Relaxed structures: AlB3P4

One point defect at a time was put into AlB3P4: B vacancy; P interstitial. The perfect cell has 32 atoms. Its lattice was held, and the atoms relaxed.

A neutral B vacancy in AlB3P4 (P-43m), 32-atom cell, spin-polarized, relaxed in PBEsol (GPAW):
{"group": "I-42m", "cell": {"a": 9.572, "c": 9.572}, "sites": [["Al", "8i", 0.2302, 0.2302, 0.9974], ["B", "2b", 0, 0, 0.5], ["B", "4c", 0, 0.5, 0], ["B", "16j", 0.0006, 0.2511, 0.2602], ["P", "8i", 0.1014, 0.1014, 0.8438], ["P", "8i", 0.1235, 0.1235, 0.3766], ["P", "16j", 0.1123, 0.3814, 0.133]]}

A neutral P interstitial in AlB3P4 (P-43m), 32-atom cell, spin-polarized, relaxed in PBEsol (GPAW):
33
Lattice="4.7859 -4.7859 4.7859 -4.7859 -4.7859 4.7859 -4.7859 -4.7859 -4.7859" pbc="T T T"
B -4.636 -6.962 -2.429
B -2.413 -4.633 -2.304
P -5.965 -6.013 -1.365
P -3.559 -8.203 -1.274
P -1.533 -5.728 -0.824
B -6.977 -7.364 -0.401
Al -4.897 -9.532 -0.002
B -2.51 -7.198 0.063
P -0.709 -2.825 0.709
P -1.123 -4.8 1.123
P -1.248 -8.252 1.248
P -8.171 -10.701 1.325
P -6.179 -8.205 1.293
P -3.662 -6.283 1.347
P 0.824 -5.728 1.533
B -2.332 -9.535 2.332
B -4.907 -7.252 2.437
B -2.417 -5.3 2.417
B 2.304 -4.633 2.413
B -0.063 -7.198 2.51
P -3.202 -3.724 3.202
P -3.62 -8.443 3.62
P 1.274 -8.203 3.559
P -1.347 -6.283 3.662
Al -3.979 -10.812 3.979
B 2.429 -6.962 4.636
Al -4.671 -14.238 4.671
Al 0.002 -9.532 4.897
B -2.437 -7.252 4.907
P 1.365 -6.013 5.965
P -1.293 -8.205 6.179
B 0.401 -7.364 6.977
P -1.325 -10.701 8.171
